Relaxed structures: Rb4AuI2Cl

In Rb4AuI2Cl, a fraction x of the Rb atoms was replaced by Cs. Every composition used one cell of 8 atoms with 4 of these sites, and the atoms and the lattice relaxed.

Rb4AuI2Cl (P2/m), relaxed in r2SCAN+D4:
{"group": "P2/m", "cell": {"a": 8.635, "b": 4.983, "c": 8.659, "beta": 109.39}, "sites": [["Au", "1a", 0, 0, 0], ["Cl", "1f", 0, 0.5, 0.5], ["I", "1e", 0.5, 0.5, 0], ["I", "1g", 0.5, 0, 0.5], ["Rb", "2m", 0.2254, 0, 0.7354], ["Rb", "2n", 0.2295, 0.5, 0.2503]]}

CsRb3AuI2Cl (Pm), relaxed in PBEsol:
{"group": "Pm", "cell": {"a": 8.682, "b": 4.99, "c": 8.689, "beta": 109.22}, "sites": [["Au", "1a", 0.0026, 0, 0.9966], ["Cl", "1b", 0.491, 0.5, 0.9919], ["Cs", "1a", 0.7379, 0, 0.2238], ["I", "1a", 0.4959, 0, 0.5037], ["I", "1b", 0.0089, 0.5, 0.5102], ["Rb", "1a", 0.2649, 0, 0.7756], ["Rb", "1b", 0.2504, 0.5, 0.2314], ["Rb", "1b", 0.7484, 0.5, 0.7669]]}

Cs2Rb2AuI2Cl (P2/m), relaxed in PBEsol:
{"group": "P2/m", "cell": {"a": 8.797, "b": 5.051, "c": 8.8, "beta": 109.34}, "sites": [["Au", "1a", 0, 0, 0], ["Cl", "1e", 0.5, 0.5, 0], ["Cs", "2n", 0.2468, 0.5, 0.2246], ["I", "1f", 0, 0.5, 0.5], ["I", "1g", 0.5, 0, 0.5], ["Rb", "2m", 0.2638, 0, 0.7697]]}

Cs2Rb2AuI2Cl (P2/m), relaxed in r2SCAN+D4:
{"group": "P2/m", "cell": {"a": 8.879, "b": 5.12, "c": 8.902, "beta": 109.37}, "sites": [["Au", "1a", 0, 0, 0], ["Cl", "1f", 0, 0.5, 0.5], ["Cs", "2n", 0.2242, 0.5, 0.2471], ["I", "1e", 0.5, 0.5, 0], ["I", "1g", 0.5, 0, 0.5], ["Rb", "2m", 0.2295, 0, 0.736]]}

Cs3RbAuI2Cl (Pm), relaxed in PBEsol:
{"group": "Pm", "cell": {"a": 8.869, "b": 5.094, "c": 8.889, "beta": 109.26}, "sites": [["Au", "1a", 0.0026, 0, 0.9968], ["Cl", "1b", 0.4918, 0.5, 0.9922], ["Cs", "1a", 0.7379, 0, 0.2268], ["Cs", "1b", 0.2468, 0.5, 0.2258], ["Cs", "1b", 0.7522, 0.5, 0.7735], ["I", "1a", 0.4959, 0, 0.5038], ["I", "1b", 0.0086, 0.5, 0.5094], ["Rb", "1a", 0.2642, 0, 0.7718]]}
